Relaxed structures from a DFT study of Fe on Sb's site in Sb2Te3 (R-3m)

They can include metastable forms and reference structures, such as a clean host or a free molecule. Learned potentials proposed many of the starting structures, and made any amorphous part.

A periodic cell (FeSb19Te30, charge -1), relaxed in r2SCAN+rVV10:
50
Lattice="10.7161 -3.7122 0 -4.2864 2.4748 -10.3073 0 14.8487 0" pbc="T T T"
Te -2.154 6.201 -10.264
Te 2.143 6.171 -10.288
Te 6.429 6.19 -10.272
Te 2.154 13.831 -10.18
Te 0.203 2.348 -10.139
Te 4.07 2.357 -10.142
Fe 2.116 1.213 -8.623
Sb 0.047 12.404 -8.355
Sb 4.264 12.415 -8.371
Sb -2.09 16.096 -8.352
Sb 6.349 1.233 -8.321
Sb 0.002 4.868 -8.315
Sb 4.261 4.887 -8.316
Sb 2.159 8.644 -8.291
Sb -2.112 8.657 -8.261
Sb 6.447 8.713 -8.273
Te 3.918 0.194 -6.999
Te 2.119 3.274 -7.011
Te 0.308 15.011 -7.008
Te -2.167 3.697 -6.614
Te 6.406 3.707 -6.614
Te 0.014 7.406 -6.59
Te 4.258 7.425 -6.61
Te -2.125 11.232 -6.584
Te 2.137 11.179 -6.641
Te 6.416 11.201 -6.62
Te 6.425 -1.214 -3.743
Te 0.017 9.866 -3.66
Te 4.287 9.889 -3.678
Te 8.619 9.91 -3.725
Te 2.173 13.627 -3.687
Te 0.066 2.492 -3.598
Te 4.304 2.502 -3.643
Te 8.596 2.455 -3.633
Te 2.112 6.133 -3.603
Te 6.444 6.192 -3.642
Sb 8.592 -2.482 -1.976
Sb 2.162 1.235 -1.972
Sb 6.434 1.242 -1.974
Sb 6.422 8.677 -2.018
Sb -0.007 12.373 -1.99
Sb 4.302 12.39 -2.017
Sb -0.01 4.986 -1.882
Sb 4.255 4.96 -1.876
Sb 8.557 4.97 -1.908
Sb 2.113 8.67 -1.909
Te -0.002 0.017 -0.039
Te 4.292 7.415 0
Te 8.572 7.434 -0.014
Te 2.139 11.152 -0.012

A periodic cell (FeSb19Te30, charge -1, net moment 2 μB), relaxed in r2SCAN+rVV10:
50
Lattice="10.7161 -3.7122 0 -4.2864 2.4748 -10.3073 0 14.8487 0" pbc="T T T"
Te -2.144 6.183 -10.263
Te 2.148 6.171 -10.289
Te 6.424 6.18 -10.278
Te 0.174 2.363 -10.151
Te 4.123 2.379 -10.159
Fe 2.122 1.26 -8.558
Sb 0.042 12.402 -8.38
Sb 4.263 12.41 -8.375
Sb -2.091 16.082 -8.365
Sb 6.361 1.241 -8.336
Sb 0.016 4.895 -8.259
Sb -2.129 8.665 -8.274
Sb 2.15 8.651 -8.302
Sb 6.446 8.696 -8.309
Sb 4.251 4.912 -8.248
Te 3.954 0.197 -6.927
Te 0.229 14.968 -6.938
Te 2.123 3.468 -6.83
Te 2.127 11.178 -6.653
Te -2.159 3.687 -6.616
Te 6.418 3.703 -6.607
Te -0.004 7.438 -6.588
Te 4.261 7.439 -6.601
Te -2.134 11.22 -6.61
Te 6.395 11.19 -6.65
Te 6.421 -1.215 -3.746
Te 6.446 6.152 -3.658
Te 0.017 9.862 -3.669
Te 4.289 9.874 -3.693
Te 8.624 9.93 -3.727
Te 2.157 13.616 -3.698
Te 8.601 2.438 -3.635
Te 0.072 2.489 -3.61
Te 4.312 2.482 -3.639
Te 2.135 6.128 -3.616
Sb 8.584 -2.485 -1.98
Sb 2.163 1.233 -1.969
Sb 6.436 1.24 -1.979
Sb 6.431 8.719 -1.973
Sb -0.007 12.372 -2.011
Sb 4.294 12.374 -2.04
Sb 0.005 4.966 -1.885
Sb 4.294 4.968 -1.895
Sb 8.54 4.965 -1.923
Sb 2.114 8.648 -1.942
Te -0.009 0.011 -0.035
Te 4.297 7.423 -0.002
Te 8.566 7.437 -0.017
Te 2.134 11.144 -0.023
Te 6.44 11.221 -0.013

A periodic cell (FeSb19Te30, charge -1, net moment 4 μB), relaxed in r2SCAN+rVV10 with forces of up to 0.17 eV/Å left:
50
Lattice="10.7161 -3.7122 0 -4.2864 2.4748 -10.3073 0 14.8487 0" pbc="T T T"
Te -2.151 6.191 -10.265
Te 2.155 6.177 -10.287
Te 6.43 6.187 -10.283
Te 2.148 13.731 -10.278
Te 0.103 2.412 -10.243
Te 4.16 2.408 -10.214
Fe 2.122 1.248 -8.468
Sb 0.032 12.416 -8.357
Sb 4.276 12.391 -8.368
Sb -2.082 16.079 -8.372
Sb 6.365 1.236 -8.323
Sb 0 4.903 -8.3
Sb 4.252 4.919 -8.282
Sb -2.146 8.672 -8.281
Sb 2.145 8.655 -8.314
Sb 6.439 8.683 -8.32
Te 4.068 0.097 -6.838
Te 2.117 3.44 -6.84
Te 0.164 14.927 -6.84
Te 6.414 11.177 -6.655
Te -2.159 3.699 -6.622
Te 6.405 3.719 -6.593
Te -0.002 7.415 -6.599
Te 4.253 7.432 -6.604
Te -2.15 11.209 -6.608
Te 2.127 11.177 -6.632
Te 6.43 -1.22 -3.74
Te 8.607 2.444 -3.659
Te 4.31 2.479 -3.655
Te 6.438 6.16 -3.668
Te 0.012 9.871 -3.69
Te 4.301 9.887 -3.69
Te 8.613 9.925 -3.718
Te 2.159 13.629 -3.701
Te 0.058 2.509 -3.637
Te 2.145 6.138 -3.632
Sb 8.6 -2.458 -1.992
Sb 6.445 1.253 -1.995
Sb 8.553 4.964 -1.95
Sb 6.441 8.715 -1.971
Sb 0.002 12.381 -2.005
Sb 4.292 12.376 -2.032
Sb 2.18 1.238 -1.937
Sb -0.019 4.938 -1.877
Sb 4.287 4.976 -1.908
Sb 2.115 8.639 -1.949
Te -0.002 0.011 -0.028
Te 4.288 7.419 0.001
Te 8.562 7.424 -0.017
Te 2.138 11.147 -0.017

A periodic cell (FeSb19Te30, charge +1, net moment 2 μB), relaxed in r2SCAN+rVV10:
50
Lattice="10.7161 -3.7122 0 -4.2864 2.4748 -10.3073 0 14.8487 0" pbc="T T T"
Te -2.139 6.197 -10.277
Te 2.145 6.169 -10.291
Te 6.433 6.181 -10.287
Te 2.157 13.756 -10.255
Te 0.165 2.375 -10.168
Te 4.164 2.424 -10.203
Fe 2.115 1.229 -8.557
Sb 4.269 12.385 -8.383
Sb -2.106 16.08 -8.352
Sb 6.361 1.251 -8.317
Sb -0.009 4.9 -8.278
Sb 4.261 4.927 -8.275
Sb -2.119 8.65 -8.277
Sb 2.147 8.64 -8.3
Sb 6.443 8.675 -8.272
Sb 0.027 12.38 -8.339
Te 4.016 0.142 -6.9
Te 2.111 3.444 -6.862
Te 0.153 14.918 -6.858
Te -2.171 3.69 -6.598
Te 6.408 3.735 -6.592
Te 0 7.408 -6.583
Te 4.255 7.432 -6.588
Te -2.144 11.189 -6.593
Te 2.135 11.17 -6.641
Te 6.396 11.174 -6.633
Te 6.42 -1.214 -3.773
Te 4.297 2.521 -3.654
Te 6.458 6.195 -3.658
Te 0.012 9.867 -3.656
Te 4.292 9.874 -3.714
Te 8.627 9.917 -3.731
Te 2.17 13.607 -3.711
Te 0.06 2.492 -3.633
Te 8.596 2.459 -3.636
Te 2.15 6.146 -3.623
Sb 4.292 12.365 -2.056
Sb 8.586 -2.482 -2.014
Sb 2.156 1.236 -2
Sb 6.427 1.252 -2.019
Sb 6.446 8.68 -2.01
Sb 0.016 12.376 -1.983
Sb -0.006 4.987 -1.879
Sb 4.279 4.982 -1.892
Sb 8.568 4.967 -1.912
Sb 2.132 8.663 -1.941
Te -0.007 0.032 -0.038
Te 4.3 7.425 0
Te 8.564 7.438 -0.015
Te 2.132 11.143 -0.023

A periodic cell (FeSb19Te30, charge +1, net moment 4 μB), relaxed in r2SCAN+rVV10 with forces of up to 0.12 eV/Å left:
50
Lattice="10.7161 -3.7122 0 -4.2864 2.4748 -10.3073 0 14.8487 0" pbc="T T T"
Te -2.146 6.193 -10.271
Te 2.145 6.161 -10.299
Te 6.434 6.193 -10.276
Te 0.007 9.888 -10.301
Te 2.164 13.708 -10.281
Te 0.141 2.375 -10.192
Te 4.16 2.418 -10.191
Fe 2.127 1.249 -8.514
Sb 0.028 12.388 -8.351
Sb 4.273 12.391 -8.368
Sb 6.359 1.238 -8.308
Sb -0.007 4.905 -8.268
Sb 4.245 4.924 -8.26
Sb 2.142 8.643 -8.305
Sb -2.142 8.661 -8.267
Sb 6.447 8.69 -8.283
Sb -2.111 16.096 -8.344
Te 4.076 0.097 -6.864
Te 0.158 14.928 -6.854
Te 2.113 3.503 -6.806
Te -2.175 3.705 -6.601
Te 6.41 3.722 -6.585
Te -0.005 7.414 -6.59
Te 4.272 7.449 -6.594
Te -2.137 11.196 -6.593
Te 2.127 11.173 -6.647
Te 6.402 11.183 -6.639
Te 6.415 -1.227 -3.765
Te 8.595 2.446 -3.657
Te 4.302 2.488 -3.664
Te 6.449 6.159 -3.674
Te 0.021 9.864 -3.671
Te 4.286 9.884 -3.722
Te 8.61 9.904 -3.738
Te 2.171 13.615 -3.711
Te 0.049 2.506 -3.624
Te 2.135 6.164 -3.612
Sb 8.577 -2.479 -2.023
Sb 2.156 1.246 -1.988
Sb 6.426 1.239 -2.025
Sb 6.443 8.681 -2.019
Sb 0.02 12.378 -2.006
Sb 4.308 12.376 -2.047
Sb -0.004 4.978 -1.88
Sb 4.289 4.964 -1.924
Sb 8.565 4.956 -1.946
Sb 2.134 8.667 -1.941
Te -0.005 0.027 -0.035
Te 8.569 7.43 -0.019
Te 2.13 11.162 -0.018

A periodic cell (FeSb19Te30, charge -2, net moment 3 μB), relaxed in r2SCAN+rVV10:
50
Lattice="10.7161 -3.7122 0 -4.2864 2.4748 -10.3073 0 14.8487 0" pbc="T T T"
Te -2.147 6.189 -10.273
Te 2.151 6.176 -10.293
Te 6.427 6.184 -10.28
Te 2.146 13.742 -10.276
Te 0.096 2.412 -10.249
Te 4.172 2.423 -10.228
Fe 2.135 1.234 -8.454
Sb 0.036 12.419 -8.367
Sb -2.091 16.073 -8.374
Sb 6.369 1.221 -8.326
Sb 0.021 4.895 -8.294
Sb 4.263 4.916 -8.282
Sb -2.127 8.666 -8.293
Sb 2.162 8.651 -8.329
Sb 6.456 8.683 -8.338
Sb 4.272 12.412 -8.347
Te 2.128 3.45 -6.855
Te 0.139 14.939 -6.85
Te 4.086 0.12 -6.827
Te 2.124 11.175 -6.652
Te 6.405 11.175 -6.669
Te -2.17 3.705 -6.641
Te 6.418 3.712 -6.618
Te 0 7.419 -6.623
Te 4.267 7.433 -6.632
Te -2.143 11.201 -6.63
Te 6.43 -1.225 -3.725
Te 0.022 9.854 -3.679
Te 4.294 9.874 -3.68
Te 8.609 9.927 -3.709
Te 2.16 13.633 -3.683
Te 0.043 2.495 -3.615
Te 4.314 2.485 -3.64
Te 8.596 2.455 -3.644
Te 2.137 6.128 -3.609
Te 6.449 6.184 -3.642
Sb 8.572 -2.464 -1.983
Sb 6.431 1.248 -1.987
Sb 2.11 8.633 -1.962
Sb 6.428 8.711 -1.967
Sb -0.007 12.386 -2.024
Sb 4.294 12.38 -2.008
Sb 2.177 1.239 -1.919
Sb -0.04 4.926 -1.873
Sb 4.277 4.976 -1.913
Sb 8.554 4.96 -1.923
Te -0.007 0.005 -0.035
Te 4.296 7.43 0
Te 8.57 7.442 -0.012
Te 2.135 11.139 -0.025

A periodic cell (FeSb19Te30, net moment 1 μB), relaxed in r2SCAN+rVV10:
50
Lattice="10.7161 -3.7122 0 -4.2864 2.4748 -10.3073 0 14.8487 0" pbc="T T T"
Te -2.15 6.194 -10.26
Te 2.142 6.169 -10.288
Te 6.427 6.18 -10.269
Te 0.007 9.902 -10.302
Te 0.167 2.355 -10.172
Te 4.093 2.375 -10.169
Te 2.15 13.806 -10.222
Fe 2.116 1.218 -8.653
Sb 0.052 12.399 -8.368
Sb 4.263 12.402 -8.38
Sb -2.113 16.091 -8.364
Sb 6.361 1.242 -8.34
Sb -0.012 4.878 -8.311
Sb 4.271 4.892 -8.304
Sb 2.161 8.647 -8.292
Sb -2.107 8.665 -8.259
Sb 6.451 8.697 -8.276
Te 3.93 0.202 -6.961
Te 2.117 3.279 -6.965
Te 0.28 15.013 -6.979
Te -2.183 3.7 -6.627
Te 6.414 3.707 -6.623
Te 0.014 7.403 -6.594
Te 4.265 7.425 -6.61
Te -2.123 11.23 -6.588
Te 2.135 11.179 -6.645
Te 6.4 11.197 -6.634
Te 6.42 -1.204 -3.764
Te 0.014 9.863 -3.66
Te 4.285 9.872 -3.707
Te 8.627 9.908 -3.741
Te 2.164 13.607 -3.708
Te 0.056 2.5 -3.618
Te 4.298 2.52 -3.636
Te 8.589 2.465 -3.633
Te 2.127 6.133 -3.604
Te 6.453 6.188 -3.648
Sb 4.301 12.373 -2.056
Sb 8.594 -2.485 -2.01
Sb 2.148 1.23 -2
Sb 6.423 1.247 -1.99
Sb 6.434 8.664 -2.034
Sb 0.002 12.364 -1.992
Sb 0.002 5.005 -1.895
Sb 4.273 4.969 -1.865
Sb 8.564 4.968 -1.897
Sb 2.124 8.674 -1.924
Te -0.007 0.017 -0.036
Te 8.57 7.44 -0.01
Te 2.138 11.149 -0.019

A periodic cell (FeSb19Te30, net moment 3 μB), relaxed in r2SCAN+rVV10 with forces of up to 0.13 eV/Å left:
50
Lattice="10.7161 -3.7122 0 -4.2864 2.4748 -10.3073 0 14.8487 0" pbc="T T T"
Te -2.14 6.189 -10.28
Te 2.146 6.164 -10.303
Te -4.285 9.9 -10.302
Te 0.142 2.38 -10.194
Te 4.147 2.399 -10.16
Fe 2.146 1.306 -8.456
Sb 0.028 12.403 -8.353
Sb 4.273 12.396 -8.371
Sb -2.073 16.096 -8.357
Sb 6.357 1.242 -8.309
Sb 4.244 4.929 -8.258
Sb -2.157 8.662 -8.309
Sb 2.138 8.652 -8.321
Sb 6.431 8.688 -8.294
Sb 0.01 4.917 -8.25
Te 0.189 14.942 -6.861
Te 4.087 0.103 -6.821
Te 2.127 3.563 -6.757
Te -2.152 3.689 -6.59
Te 6.412 3.719 -6.588
Te -0.018 7.439 -6.6
Te 4.253 7.45 -6.593
Te -2.151 11.195 -6.611
Te 2.123 11.169 -6.648
Te 6.402 11.166 -6.649
Te 6.435 -1.235 -3.75
Te 8.602 2.427 -3.662
Te 4.317 2.457 -3.67
Te 6.44 6.142 -3.694
Te 0.01 9.87 -3.677
Te 4.28 9.89 -3.705
Te 8.605 9.917 -3.731
Te 2.153 13.617 -3.702
Te 0.064 2.48 -3.626
Te 2.138 6.152 -3.637
Sb 8.585 -2.482 -2.002
Sb 2.166 1.239 -1.96
Sb 6.434 1.238 -2.013
Sb 8.537 4.959 -1.967
Sb 6.43 8.714 -1.975
Sb -0.002 12.384 -2.005
Sb 4.291 12.373 -2.036
Sb 0.014 4.973 -1.892
Sb 4.292 4.962 -1.938
Sb 2.118 8.666 -1.94
Te -0.002 0.013 -0.028
Te 4.293 7.411 -0.013
Te 8.559 7.431 -0.024
Te 2.131 11.149 -0.029
Te 6.444 11.179 -0.036

A periodic cell (FeSb19Te30, net moment 5 μB), relaxed in r2SCAN+rVV10 with forces of up to 0.12 eV/Å left:
50
Lattice="10.7161 -3.7122 0 -4.2864 2.4748 -10.3073 0 14.8487 0" pbc="T T T"
Te -2.156 6.192 -10.265
Te 2.149 6.17 -10.289
Te 6.419 6.186 -10.267
Te -0.005 9.888 -10.298
Te 2.159 13.725 -10.265
Te 0.121 2.4 -10.219
Te 4.152 2.401 -10.206
Fe 2.132 1.273 -8.479
Sb 0.048 12.395 -8.37
Sb 4.285 12.381 -8.363
Sb -2.105 16.093 -8.359
Sb 6.37 1.236 -8.31
Sb -0.016 4.925 -8.305
Sb 4.257 4.917 -8.303
Sb 2.146 8.647 -8.317
Sb -2.148 8.675 -8.272
Sb 6.444 8.682 -8.304
Te 4.051 0.099 -6.849
Te 2.099 3.453 -6.828
Te 0.179 14.939 -6.849
Te -2.168 3.714 -6.609
Te 6.401 3.718 -6.591
Te 0.001 7.411 -6.593
Te 4.269 7.426 -6.611
Te -2.138 11.206 -6.602
Te 2.134 11.166 -6.635
Te 6.417 11.181 -6.63
Te 6.422 -1.224 -3.752
Te 8.605 2.448 -3.666
Te 4.301 2.482 -3.667
Te 6.438 6.169 -3.674
Te 0.01 9.868 -3.686
Te 4.296 9.887 -3.691
Te 8.612 9.912 -3.727
Te 2.171 13.624 -3.699
Te 0.06 2.504 -3.635
Te 2.139 6.149 -3.635
Sb 8.597 -2.474 -2.023
Sb 6.44 1.25 -2.006
Sb 8.55 4.968 -1.954
Sb 2.127 8.658 -1.955
Sb 6.44 8.699 -1.978
Sb 0.016 12.378 -1.996
Sb 4.295 12.378 -2.025
Sb 2.171 1.234 -1.938
Sb -0.014 4.959 -1.888
Sb 4.285 4.966 -1.929
Te -0.006 0.012 -0.027
Te 8.564 7.421 -0.016
Te 2.136 11.151 -0.011

A periodic cell (FeSb37Te57, charge -1, net moment 4 μB), relaxed in r2SCAN+rVV10:
95
Lattice="-4.2864 9.8991 -10.3073 -15.0026 3.7122 0 -4.2864 12.3739 10.3073" pbc="T T T"
Sb -12.86 12.376 -8.352
Sb -8.584 12.373 -8.355
Sb -17.152 12.369 -8.344
Te -4.283 7.419 -6.662
Te -14.989 11.143 -6.663
Te -10.708 11.14 -6.666
Te -6.431 11.145 -6.669
Te -17.145 14.854 -6.667
Te -12.849 14.855 -6.675
Te -8.577 14.861 -6.664
Te -10.715 6.188 -3.655
Te -17.145 9.907 -3.653
Te -12.85 9.907 -3.655
Te -4.284 9.909 -3.663
Te -12.866 17.308 -3.666
Te -6.412 6.195 -3.646
Te -8.557 9.908 -3.646
Te -15.006 13.614 -3.64
Te -10.684 13.602 -3.63
Te -6.424 13.616 -3.634
Te -17.153 17.308 -3.626
Te -8.558 17.323 -3.638
Sb -12.856 4.956 -1.975
Sb -8.554 4.955 -1.97
Sb -14.988 8.667 -1.976
Sb -10.696 8.672 -1.969
Sb -6.402 8.673 -1.962
Sb -17.131 12.378 -1.964
Sb -12.835 12.379 -1.952
Sb -19.282 16.09 -1.958
Sb -10.714 16.092 -1.953
Sb -17.137 19.813 -1.95
Sb -12.86 19.784 -1.974
Sb -8.569 19.805 -1.965
Sb -4.264 5.01 -1.926
Sb -8.537 12.368 -1.933
Sb -15.034 16.063 -1.919
Sb -6.419 16.098 -1.945
Te -15 3.716 0.003
Te -10.713 3.713 -0.008
Te -6.427 3.708 -0.023
Te -2.14 3.717 -0.012
Te -12.857 7.427 -0.013
Te -8.569 7.422 -0.013
Te -4.292 7.548 0.049
Te -15.003 11.134 -0.014
Te -10.711 11.135 -0.011
Te -12.847 14.838 0.009
Te -8.573 14.841 0.005
Te -19.285 18.556 0.007
Te -14.999 18.568 0.005
Te -10.715 18.557 0.01
Te -21.43 22.273 0.01
Te -17.144 22.271 0.003
Te -12.86 22.269 0.003
Te -6.314 11.057 0.072
Te -17.239 14.792 0.064
Fe -4.306 9.906 1.838
Sb -17.184 9.928 1.943
Sb -15.014 6.191 1.957
Sb -10.718 6.185 1.956
Sb -6.425 6.221 1.967
Sb -12.866 9.894 1.964
Sb -8.527 9.878 1.965
Sb -15.061 13.589 1.968
Sb -10.725 13.585 1.975
Sb -6.411 13.554 1.975
Sb -17.194 17.289 1.994
Sb -12.887 17.305 1.964
Sb -8.579 17.3 1.97
Sb -19.299 21.018 1.971
Sb -15.021 21.016 1.968
Sb -10.728 21.024 1.961
Te -17.346 12.474 3.438
Te -6.275 8.726 3.483
Te -19.288 15.863 3.451
Te -15.018 8.685 3.627
Te -10.704 8.662 3.626
Te -10.72 16.073 3.649
Te -6.42 16.059 3.647
Te -12.858 19.792 3.649
Te -8.558 12.35 3.658
Te -12.871 12.362 3.653
Te -15.017 16.064 3.654
Te -17.153 19.79 3.664
Te -19.293 18.556 6.65
Te -15.005 11.137 6.672
Te -10.716 11.125 6.654
Te -6.419 11.151 6.662
Te -17.151 14.847 6.658
Te -12.859 14.844 6.657
Te -8.568 14.884 6.68
Sb -14.998 13.62 8.343
Sb -10.695 13.629 8.345
Sb -6.425 13.627 8.344

A periodic cell (FeSb37Te57, charge -2, net moment 3 μB), relaxed in r2SCAN+rVV10:
95
Lattice="-4.2864 9.8991 -10.3073 -15.0026 3.7122 0 -4.2864 12.3739 10.3073" pbc="T T T"
Te -19.284 13.612 -10.298
Sb -12.853 12.372 -8.353
Sb -8.575 12.377 -8.353
Sb -17.139 12.37 -8.341
Te -4.28 7.409 -6.658
Te -14.986 11.143 -6.661
Te -10.704 11.139 -6.665
Te -6.426 11.144 -6.664
Te -17.137 14.854 -6.666
Te -12.842 14.855 -6.669
Te -8.573 14.867 -6.656
Te -10.708 6.18 -3.651
Te -4.281 9.915 -3.653
Te -6.4 6.202 -3.633
Te -17.138 9.907 -3.644
Te -12.848 9.903 -3.649
Te -8.554 9.91 -3.638
Te -15.006 13.614 -3.632
Te -10.68 13.6 -3.626
Te -6.424 13.615 -3.626
Te -17.155 17.312 -3.618
Te -12.875 17.303 -3.649
Te -8.563 17.32 -3.632
Sb -12.859 4.946 -1.967
Sb -8.553 4.95 -1.97
Sb -14.988 8.662 -1.972
Sb -10.695 8.667 -1.965
Sb -17.127 12.377 -1.957
Sb -12.819 12.383 -1.951
Sb -12.877 19.76 -1.954
Sb -8.587 19.801 -1.96
Sb -4.269 5.031 -1.901
Sb -6.4 8.683 -1.947
Sb -8.508 12.347 -1.903
Sb -15.045 16.048 -1.902
Sb -19.28 16.089 -1.945
Sb -10.711 16.071 -1.941
Sb -6.424 16.085 -1.938
Sb -17.134 19.81 -1.95
Te -10.707 3.708 -0.002
Te -6.425 3.716 -0.013
Te -2.135 3.715 -0.007
Te -12.852 7.422 -0.009
Te -8.562 7.42 -0.012
Te -14.997 11.129 -0.009
Te -10.712 11.134 -0.011
Te -12.852 14.834 0.009
Te -8.575 14.84 0.006
Te -10.715 18.55 0.021
Te -19.286 18.553 0.016
Te -15.006 18.558 0.021
Te -21.431 22.272 0.017
Te -17.144 22.267 0.013
Te -12.856 22.266 0.013
Te -4.289 7.565 0.072
Te -6.323 11.062 0.066
Te -17.248 14.785 0.078
Fe -4.292 9.878 1.89
Sb -15.014 6.191 1.96
Sb -10.707 6.184 1.955
Sb -6.424 6.224 1.99
Sb -17.168 9.946 1.965
Sb -12.86 9.891 1.969
Sb -8.522 9.877 1.969
Sb -6.399 13.541 1.988
Sb -15.064 13.569 1.984
Sb -10.719 13.587 1.975
Sb -17.188 17.283 2.011
Sb -12.881 17.292 1.97
Sb -8.57 17.294 1.974
Sb -19.298 21.011 1.975
Sb -15.013 21.013 1.969
Sb -10.718 21.014 1.965
Te -19.308 15.808 3.444
Te -6.26 8.763 3.48
Te -17.325 12.465 3.469
Te -15.006 8.683 3.638
Te -10.695 8.658 3.631
Te -8.562 12.35 3.66
Te -12.864 12.357 3.658
Te -6.415 16.049 3.657
Te -15.024 16.056 3.662
Te -10.72 16.06 3.656
Te -17.15 19.778 3.666
Te -12.856 19.781 3.652
Te -15.008 11.139 6.676
Te -10.719 11.125 6.669
Te -6.429 11.146 6.674
Te -17.15 14.834 6.668
Te -12.854 14.844 6.662
Te -8.571 14.889 6.699
Te -19.289 18.549 6.658
Sb -15 13.604 8.347
Sb -10.694 13.641 8.363
Sb -6.432 13.625 8.358

A periodic cell (FeSb37Te57, net moment 5 μB), relaxed in r2SCAN+rVV10:
95
Lattice="-4.2864 9.8991 -10.3073 -15.0026 3.7122 0 -4.2864 12.3739 10.3073" pbc="T T T"
Sb -17.153 12.368 -8.341
Sb -12.863 12.37 -8.346
Sb -8.574 12.368 -8.349
Te -4.281 7.421 -6.658
Te -14.989 11.137 -6.665
Te -10.705 11.136 -6.662
Te -6.424 11.141 -6.661
Te -17.139 14.853 -6.663
Te -12.837 14.85 -6.674
Te -8.565 14.851 -6.664
Te -4.289 9.902 -3.66
Te -12.861 17.311 -3.668
Te -10.713 6.188 -3.649
Te -6.411 6.2 -3.639
Te -17.139 9.908 -3.648
Te -12.843 9.905 -3.643
Te -8.554 9.905 -3.639
Te -15 13.608 -3.641
Te -10.679 13.601 -3.619
Te -6.42 13.614 -3.632
Te -17.157 17.309 -3.628
Te -8.555 17.325 -3.645
Sb -12.851 4.959 -1.972
Sb -8.558 4.957 -1.96
Sb -14.977 8.668 -1.964
Sb -10.693 8.667 -1.961
Sb -6.408 8.672 -1.962
Sb -17.128 12.372 -1.979
Sb -19.289 16.09 -1.962
Sb -12.847 19.8 -1.971
Sb -8.556 19.806 -1.962
Sb -4.266 4.991 -1.933
Sb -12.835 12.373 -1.94
Sb -8.543 12.373 -1.939
Sb -15.02 16.072 -1.937
Sb -10.699 16.102 -1.949
Sb -6.415 16.105 -1.947
Sb -17.145 19.814 -1.947
Te -14.999 3.715 0.005
Te -10.71 3.713 -0.003
Te -6.422 3.714 -0.011
Te -2.136 3.718 -0.005
Te -12.85 7.428 -0.005
Te -8.565 7.424 -0.003
Te -14.998 11.135 -0.011
Te -10.705 11.136 0
Te -12.848 14.84 0.013
Te -8.57 14.841 0.011
Te -19.286 18.554 0.004
Te -15.005 18.565 0.011
Te -10.717 18.558 0.013
Te -21.43 22.273 0.012
Te -17.145 22.272 0.003
Te -12.863 22.269 0.005
Te -4.285 7.57 0.071
Te -6.295 11.043 0.096
Te -17.252 14.781 0.077
Fe -4.299 9.907 1.799
Sb -17.176 9.917 1.941
Sb -15.009 6.185 1.961
Sb -10.717 6.18 1.961
Sb -6.414 6.2 1.955
Sb -12.869 9.895 1.968
Sb -8.547 9.889 1.966
Sb -15.043 13.599 1.968
Sb -10.727 13.597 1.981
Sb -6.429 13.563 1.966
Sb -17.164 17.295 1.97
Sb -12.877 17.311 1.971
Sb -8.578 17.307 1.973
Sb -19.297 21.016 1.969
Sb -15.014 21.023 1.974
Sb -10.723 21.027 1.966
Te -17.368 12.489 3.411
Te -19.288 15.829 3.422
Te -6.249 8.751 3.464
Te -15.017 8.685 3.629
Te -10.702 8.664 3.631
Te -6.421 16.059 3.645
Te -12.877 12.368 3.656
Te -8.569 12.362 3.66
Te -15.011 16.07 3.655
Te -10.719 16.084 3.656
Te -17.152 19.778 3.658
Te -12.855 19.794 3.653
Te -15.007 11.142 6.671
Te -10.716 11.13 6.656
Te -6.419 11.152 6.667
Te -17.155 14.849 6.658
Te -12.862 14.849 6.663
Te -8.57 14.89 6.688
Te -19.291 18.559 6.656
Sb -14.998 13.624 8.346
Sb -10.705 13.618 8.346
Sb -6.414 13.629 8.351

A periodic cell (FeSb37Te57, charge -1, net moment 4 μB), relaxed in r2SCAN+rVV10:
95
Lattice="-4.2864 9.8991 -10.3073 -15.0026 3.7122 0 -4.2864 12.3739 10.3073" pbc="T T T"
Sb -17.145 12.377 -8.328
Sb -12.857 12.387 -8.328
Sb -8.576 12.378 -8.339
Te -4.286 7.421 -6.628
Te -14.998 11.143 -6.625
Te -10.713 11.138 -6.634
Te -6.435 11.146 -6.631
Te -17.15 14.857 -6.627
Te -12.851 14.869 -6.626
Te -8.572 14.868 -6.625
Te -10.711 6.184 -3.689
Te -6.416 6.196 -3.676
Te -17.145 9.908 -3.681
Te -12.85 9.904 -3.693
Te -8.557 9.903 -3.674
Te -4.28 9.904 -3.692
Te -14.995 13.615 -3.672
Te -10.681 13.601 -3.665
Te -6.419 13.61 -3.671
Te -17.146 17.311 -3.667
Te -12.867 17.305 -3.662
Te -8.573 17.323 -3.682
Sb -12.862 4.949 -1.993
Sb -8.563 4.95 -1.98
Sb -14.995 8.659 -1.994
Sb -10.708 8.665 -1.981
Sb -6.411 8.669 -1.976
Sb -17.136 12.383 -1.97
Sb -12.84 12.37 -1.965
Sb -8.544 12.365 -1.95
Sb -19.282 16.084 -1.974
Sb -10.717 16.08 -1.964
Sb -6.435 16.093 -1.972
Sb -17.145 19.808 -1.981
Sb -12.874 19.777 -1.987
Sb -8.581 19.796 -1.989
Sb -4.275 4.998 -1.945
Sb -15.029 16.064 -1.943
Te -15 3.713 0.003
Te -10.713 3.713 -0.005
Te -6.427 3.706 -0.021
Te -2.141 3.714 -0.015
Te -12.857 7.427 -0.009
Te -8.57 7.423 -0.013
Te -14.999 11.134 -0.013
Te -10.712 11.137 -0.01
Te -12.851 14.841 0.002
Te -8.569 14.839 0.006
Te -19.284 18.56 0
Te -15 18.561 -0.006
Te -10.72 18.555 0.011
Te -21.43 22.272 0.008
Te -17.146 22.271 0.003
Te -12.861 22.271 0.006
Te -4.287 7.546 0.053
Te -6.31 11.063 0.076
Te -17.245 14.79 0.055
Fe -4.303 9.908 1.865
Sb -15.009 6.198 1.975
Sb -10.711 6.196 1.981
Sb -6.414 6.232 1.989
Sb -17.174 9.944 1.967
Sb -12.857 9.9 1.988
Sb -8.52 9.885 1.991
Sb -15.058 13.602 1.974
Sb -10.72 13.594 1.988
Sb -6.397 13.559 1.987
Sb -17.182 17.284 1.99
Sb -12.878 17.308 1.979
Sb -8.573 17.304 1.982
Sb -19.294 21.022 1.987
Sb -15.018 21.017 1.978
Sb -10.721 21.031 1.976
Te -6.271 8.743 3.485
Te -17.321 12.475 3.48
Te -19.278 15.89 3.498
Te -15.016 8.684 3.672
Te -10.702 8.662 3.681
Te -12.881 12.369 3.682
Te -8.558 12.355 3.692
Te -15.025 16.069 3.687
Te -10.719 16.075 3.685
Te -6.426 16.061 3.683
Te -17.159 19.777 3.688
Te -12.863 19.794 3.682
Te -15.015 11.14 6.621
Te -10.711 11.131 6.616
Te -6.425 11.121 6.617
Te -17.15 14.842 6.618
Te -12.85 14.844 6.619
Te -8.566 14.871 6.641
Te -19.288 18.547 6.612
Sb -15.003 13.613 8.32
Sb -10.703 13.627 8.336
Sb -6.433 13.608 8.323
